Relaxed structures: TiIr3

In TiIr3, one Ti atom in 8 was replaced by V or Zr. All runs used one cell of 32 atoms, in which the atoms and the lattice relaxed.

TiIr3 (Pm-3m), relaxed in r2SCAN+D3(BJ)+SOC:
{"group": "Pm-3m", "cell": {"a": 3.835}, "sites": [["Ir", "3c", 0, 0.5, 0.5], ["Ti", "1a", 0, 0, 0]]}

V substituting for Ti in TiIr3 (Pm-3m), 1 in 8, relaxed in r2SCAN:
{"group": "Pm-3m", "cell": {"a": 7.692}, "sites": [["Ir", "12i", 0, 0.2478, 0.2478], ["Ir", "12j", 0.2497, 0.2497, 0.5], ["Ti", "1b", 0.5, 0.5, 0.5], ["Ti", "3c", 0, 0.5, 0.5], ["Ti", "3d", 0, 0, 0.5], ["V", "1a", 0, 0, 0]]}

V substituting for Ti in TiIr3 (Pm-3m), 1 in 8, relaxed in PBEsol:
{"group": "Pm-3m", "cell": {"a": 7.657}, "sites": [["Ir", "12i", 0, 0.2479, 0.2479], ["Ir", "12j", 0.2497, 0.2497, 0.5], ["Ti", "1b", 0.5, 0.5, 0.5], ["Ti", "3c", 0, 0.5, 0.5], ["Ti", "3d", 0, 0, 0.5], ["V", "1a", 0, 0, 0]]}

V substituting for Ti in TiIr3 (Pm-3m), 1 in 8, relaxed in r2SCAN+D3(BJ)+SOC:
{"group": "Pm-3m", "cell": {"a": 7.66}, "sites": [["Ir", "12i", 0, 0.2479, 0.2479], ["Ir", "12j", 0.2496, 0.2496, 0.5], ["Ti", "1b", 0.5, 0.5, 0.5], ["Ti", "3c", 0, 0.5, 0.5], ["Ti", "3d", 0, 0, 0.5], ["V", "1a", 0, 0, 0]]}

Zr substituting for Ti in TiIr3 (Pm-3m), 1 in 8, relaxed in r2SCAN:
{"group": "Pm-3m", "cell": {"a": 7.73}, "sites": [["Ir", "12i", 0, 0.254, 0.254], ["Ir", "12j", 0.2505, 0.2505, 0.5], ["Ti", "1b", 0.5, 0.5, 0.5], ["Ti", "3c", 0, 0.5, 0.5], ["Ti", "3d", 0, 0, 0.5], ["Zr", "1a", 0, 0, 0]]}

Zr substituting for Ti in TiIr3 (Pm-3m), 1 in 8, relaxed in PBEsol:
{"group": "Pm-3m", "cell": {"a": 7.693}, "sites": [["Ir", "12i", 0, 0.2539, 0.2539], ["Ir", "12j", 0.2504, 0.2504, 0.5], ["Ti", "1b", 0.5, 0.5, 0.5], ["Ti", "3c", 0, 0.5, 0.5], ["Ti", "3d", 0, 0, 0.5], ["Zr", "1a", 0, 0, 0]]}

Zr substituting for Ti in TiIr3 (Pm-3m), 1 in 8, relaxed in r2SCAN+D3(BJ)+SOC:
{"group": "Pm-3m", "cell": {"a": 7.698}, "sites": [["Ir", "12i", 0, 0.2539, 0.2539], ["Ir", "12j", 0.2505, 0.2505, 0.5], ["Ti", "1b", 0.5, 0.5, 0.5], ["Ti", "3c", 0, 0.5, 0.5], ["Ti", "3d", 0, 0, 0.5], ["Zr", "1a", 0, 0, 0]]}
